Relaxed structures: ZrNbC2

One point defect at a time was put into ZrNbC2: C vacancy; Nb-on-Zr antisite; N interstitial. The perfect cell has 28 atoms. Its lattice was held, and the atoms relaxed.

A neutral C vacancy in ZrNbC2 (R-3m), 28-atom cell, relaxed in PBE (VASP):
{"group": "R3", "cell": {"a": 8.573, "c": 15.944}, "sites": [["C", "3a", 0, 0, 0.5401], ["C", "9b", 0.0453, 0.2395, 0.2064], ["C", "9b", 0.0485, 0.2401, 0.6987], ["C", "9b", 0.1407, 0.7126, 0.5394], ["C", "9b", 0.1425, 0.7153, 0.0319], ["Nb", "3a", 0, 0, 0.2867], ["Nb", "9b", 0.0464, 0.2502, 0.9489], ["Nb", "9b", 0.1394, 0.7104, 0.2866], ["Zr", "3a", 0, 0, 0.7858], ["Zr", "9b", 0.0461, 0.2377, 0.4512], ["Zr", "9b", 0.1357, 0.7127, 0.7888]]}

A neutral Nb-on-Zr antisite in ZrNbC2 (R-3m), 28-atom cell, relaxed in PBE (VASP):
{"group": "R-3", "cell": {"a": 8.573, "c": 15.944}, "sites": [["C", "6c", 0, 0, 0.2459], ["C", "18f", 0.046, 0.2333, 0.9141], ["C", "18f", 0.0476, 0.2383, 0.4205], ["Nb", "3a", 0, 0, 0], ["Nb", "3b", 0, 0, 0.5], ["Nb", "18f", 0.0466, 0.2374, 0.1664], ["Zr", "18f", 0.0483, 0.2392, 0.6667]]}

A neutral N interstitial in ZrNbC2 (R-3m), 28-atom cell, relaxed in PBE (VASP):
{"group": "R3", "cell": {"a": 8.573, "c": 15.944}, "sites": [["C", "3a", 0, 0, 0.3172], ["C", "3a", 0, 0, 0.8229], ["C", "9b", 0.0459, 0.236, 0.9824], ["C", "9b", 0.0498, 0.2372, 0.4884], ["C", "9b", 0.1277, 0.718, 0.8187], ["C", "9b", 0.1453, 0.7153, 0.3146], ["N", "3a", 0, 0, 0.2323], ["Nb", "3a", 0, 0, 0.5679], ["Nb", "9b", 0.0513, 0.261, 0.2347], ["Nb", "9b", 0.1386, 0.7075, 0.5675], ["Zr", "3a", 0, 0, 0.0721], ["Zr", "9b", 0.049, 0.2373, 0.7345], ["Zr", "9b", 0.1391, 0.7131, 0.0699]]}
